Relaxed structures: NbGe2

One point defect at a time was put into NbGe2: Ge vacancy; Nb-on-Ge antisite; Nb vacancy. The perfect cell has 27 atoms. Its lattice was held, and the atoms relaxed.

A neutral Ge vacancy in NbGe2 (P3212), 27-atom cell, relaxed in PBEsol (Quantum ESPRESSO):
{"group": "C2", "cell": {"a": 14.377, "b": 8.557, "c": 8.365, "beta": 123.7}, "sites": [["Ge", "2b", 0, 0.6533, 0.5], ["Ge", "4c", 0.0278, 0.412, 0.2427], ["Ge", "4c", 0.0289, 0.087, 0.229], ["Ge", "4c", 0.135, 0.9203, 0.1048], ["Ge", "4c", 0.1357, 0.578, 0.1126], ["Ge", "4c", 0.1588, 0.1755, 0.816], ["Ge", "4c", 0.1676, 0.8358, 0.8354], ["Ge", "4c", 0.192, 0.5773, 0.5554], ["Ge", "4c", 0.1972, 0.9185, 0.5629], ["Nb", "2b", 0, 0.9877, 0.5], ["Nb", "4c", 0.0298, 0.7533, 0.2265], ["Nb", "4c", 0.1371, 0.2497, 0.1087], ["Nb", "4c", 0.1712, 0.5041, 0.843], ["Nb", "4c", 0.2008, 0.25, 0.5575]]}

A neutral Nb-on-Ge antisite in NbGe2 (P3212), 27-atom cell, relaxed in PBEsol (Quantum ESPRESSO):
27
Lattice="-2.4702 -4.2785 6.7506 4.9404 0 6.7506 -2.4702 4.2785 6.7506" pbc="T T T"
Ge -0.005 -1.392 3.366
Nb -1.225 -2.147 5.604
Ge 1.198 -0.688 5.61
Ge -1.209 0.71 5.647
Nb 1.268 -2.154 7.781
Ge -1.239 -3.532 7.877
Ge -1.212 -0.72 7.864
Ge 3.719 -0.698 7.876
Ge 1.204 0.665 7.933
Nb -1.234 2.149 7.882
Ge -2.432 -2.837 10.137
Ge 2.432 -2.837 10.115
Nb 0 -1.486 10.126
Nb -2.486 0.006 10.078
Ge 0 1.396 10.126
Nb 0 4.254 10.126
Nb 2.486 0.006 10.174
Ge -1.204 0.665 12.319
Ge 1.239 -3.532 12.375
Ge -3.719 -0.698 12.375
Ge 1.212 -0.72 12.388
Nb 1.234 2.149 12.37
Nb -1.268 -2.154 12.471
Nb 1.225 -2.147 14.648
Ge -1.198 -0.688 14.642
Ge 1.209 0.71 14.604
Ge 0.005 -1.392 16.886

A neutral Nb vacancy in NbGe2 (P3212), 27-atom cell, relaxed in PBEsol (Quantum ESPRESSO):
{"group": "C2", "cell": {"a": 14.377, "b": 8.557, "c": 8.365, "beta": 123.7}, "sites": [["Ge", "2a", 0, 0.4468, 0], ["Ge", "2a", 0, 0.7735, 0], ["Ge", "4c", 0.0285, 0.1908, 0.736], ["Ge", "4c", 0.0298, 0.5274, 0.7258], ["Ge", "4c", 0.1368, 0.0315, 0.6085], ["Ge", "4c", 0.1402, 0.6941, 0.6143], ["Ge", "4c", 0.1658, 0.9462, 0.3337], ["Ge", "4c", 0.1666, 0.2766, 0.3295], ["Ge", "4c", 0.185, 0.0313, 0.0481], ["Ge", "4c", 0.1934, 0.6915, 0.0528], ["Nb", "4c", 0.0283, 0.8602, 0.7203], ["Nb", "4c", 0.1387, 0.3606, 0.6086], ["Nb", "4c", 0.1679, 0.6119, 0.3373], ["Nb", "4c", 0.1951, 0.3623, 0.0523]]}
